Computed properties of IrCu4Al7 (P2/m)

The starting structure is that of Al2Cu (P4/mmm), with 1/8 of the Al replaced by Ir in one ordered arrangement.

PBE: plane-wave DFT (VASP), gave the structure
SevenNet-0: machine-learned potential, relaxed for itself

Computing times, on virtual CPUs of a shared server
Method | k-points | One run
PBE (VASP) | 6×7×3 | 4.8 min on 1 CPU
LAK (VASP) | 6×7×3 | 8.2 min on 8 CPUs
SevenNet-0 | n/a | under 1 s on 1 CPU
One run is the wall time to compute the 12-atom cell from scratch, at fixed geometry with those k-points, plus any analysis of its bands, orbitals and charges, which differs between methods.

A machine-learned potential finds that this structure, once disturbed, distorts and gains at least 135 meV per atom. The density of states is a broadened average over interpolated bands, and can be 20% or more from the value at the Fermi level itself.

The crystal is monoclinic (P2/m). Its primitive cell in extended XYZ format, in Å:
12
Lattice="4.9729 0 0.0279 0 4.2401 0 -1.5705 0 9.1955" pbc="T T T"
Al 3.242 2.12 7.648
Al -0.184 0 8.145
Al 3.587 0 1.079
Al 0.16 2.12 1.575
Al 2.409 0 3.535
Al -0.785 2.12 4.598
Al 0.993 0 5.689
Cu 3.52 0 5.826
Cu 2.162 0 7.835
Cu 1.241 0 1.388
Cu -0.118 0 3.398
Ir 2.486 2.12 0.014

At 0 K, SevenNet-0 finds it unstable against strain.

Method | Formation energy (eV/atom) | Volume per atom (Å³) | Density of states within 0.4 eV of E_F (states/eV per atom)
PBE | −0.094 | 16.17 | 0.33
SevenNet-0 | −0.169 | 16.07 | n/a

It has no band gap in PBE.